Relaxed structures: GeSi3

One point defect at a time was put into GeSi3: Si vacancy (next to 2 Ge and 2 Si); Si interstitial. The perfect cell has 32 atoms. Its lattice was held, and the atoms relaxed.

A neutral Si vacancy (next to 2 Ge and 2 Si) in GeSi3 (C2/m), 32-atom cell, relaxed in PBEsol (GPAW):
31
Lattice="5.2685 -1.9455 6.6268 6.4411 5.8364 -0.0014 -7.6136 1.9455 6.6297" pbc="T T T"
Si 1.787 1.975 1.474
Si 4.098 5.834 1.876
Si 4.102 1.939 1.95
Si -1.73 1.915 3.135
Si 4.739 3.913 3.128
Si 0.647 1.909 3.533
Si 7.102 3.927 3.535
Si 1.553 0.007 4.691
Si 1.204 3.888 4.707
Si -2.95 1.945 5.15
Si 3.522 3.79 5.161
Ge 3.932 1.626 6.314
Ge 10.397 4.211 6.291
Ge -2.373 3.917 6.44
Ge 4.129 5.808 6.411
Ge 0.173 -0.002 6.763
Ge 6.387 1.939 6.809
Ge -6.473 1.979 6.829
Ge 0.05 3.869 6.833
Si 7.031 3.885 8.109
Si 0.597 5.838 8.084
Si 0.562 1.923 8.163
Si 2.91 1.918 8.542
Si 2.923 5.866 8.539
Si 3.496 3.894 9.74
Si -3.156 1.942 9.906
Si 5.832 3.901 10.144
Si -0.738 1.943 10.184
Si -0.016 0.013 11.36
Si -0.01 3.884 11.352
Si 2.311 3.989 11.797

A neutral Si interstitial in GeSi3 (C2/m), 32-atom cell, relaxed in PBEsol (GPAW):
33
Lattice="5.2685 -1.9455 6.6268 6.4411 5.8364 -0.0014 -7.6136 1.9455 6.6297" pbc="T T T"
Si 1.782 1.765 1.585
Si 4.085 1.928 1.886
Si 4.072 5.849 1.881
Si 4.66 3.89 3.046
Si -1.773 1.939 3.107
Si 6.995 3.884 3.316
Si 0.541 1.938 3.559
Si 1.154 -0.037 4.727
Si 1.263 3.881 4.694
Si 3.444 -0.032 5.116
Si -2.992 1.968 5.108
Si 3.623 3.89 5.16
Si 6.464 3.88 5.735
Ge 3.97 1.881 6.436
Ge -2.401 3.888 6.394
Ge 10.459 3.882 6.395
Ge 4.004 5.902 6.43
Ge 0.026 3.895 6.748
Ge -6.442 1.932 6.761
Ge -0.039 0.238 6.961
Ge 6.375 1.722 6.973
Si 0.63 5.831 7.983
Si 7.045 3.908 8.099
Si 0.597 2.129 8.238
Si 2.897 5.837 8.545
Si 2.895 1.953 8.571
Si -2.964 1.951 9.736
Si 3.522 3.894 9.736
Si 5.841 3.875 10.14
Si -0.667 1.982 10.196
Si -0.014 0.013 11.296
Si 0.007 3.929 11.373
Si 2.314 3.89 11.75
